ZnGa4 (Ccce)

ZnGa4 was built from AuGa4 (Aea2; itself made from AuSn4 by substitution) by replacing Au by Zn.

How was it computed?
Structure relaxed by PBEsol in the program GPAW. Relaxed separately: the machine-learned potential PET-OMat-S and PBE (our DFT code).

Computing times, on virtual CPUs of a shared Intel Xeon (Granite Rapids) server
Method | k-points | One run
PBEsol (GPAW) | 6×7×7 | not given
PBE (our DFT code) | 6×7×7 | 49 s on 1 CPU
r2SCAN (our DFT code) | 6×7×7 | 2.7 min on 1 CPU
PET-OMat-S | n/a | under 1 s on 1 CPU
One run is the wall time to compute the 10-atom cell from scratch, at fixed geometry with those k-points, plus any analysis of its bands, orbitals and charges, which differs between methods.

The density of states is a broadened average over interpolated bands, and can be 20% or more from the value at the Fermi level itself.

Where are the atoms?
The crystal is orthorhombic (Ccce). Its primitive cell in fractional coordinates:
a, b, c = 5.526, 6.369, 6.369 Å; α, β, γ = 52.81°, 90°, 90°
Ga 0.1791 0.458 0.8083
Ga 0.8209 0.8083 0.458
Ga 0.3209 0.958 0.3083
Ga 0.6791 0.3083 0.958
Ga 0.3209 0.0259 0.6756
Ga 0.6791 0.6756 0.0259
Ga 0.1791 0.5259 0.1756
Ga 0.8209 0.1756 0.5259
Zn 0 0.992 0.992
Zn 0.5 0.492 0.492

What does the calculation predict?
Formation energy (eV/atom): PBEsol gives 0.029, PET-OMat-S gives 0.038, PBE gives 0.039
Volume per atom (Å³): PBEsol gives 17.85, PET-OMat-S gives 19.06, PBE gives 18.93
Bulk modulus (GPa): PET-OMat-S gives 49
Density of states within 0.4 eV of E_F (states/eV per atom): PBEsol gives 0.35, PBE gives 0.38

It has no band gap in PBEsol, and the states at the Fermi level are mainly Ga p and Ga s.

What is known of its stability?
At 0 K, PET-OMat-S finds no imaginary vibration in a supercell of 80 atoms. r2SCAN in our DFT code relaxes the crystal into a higher symmetry, or very nearly so. In PBEsol it is unstable against its elements.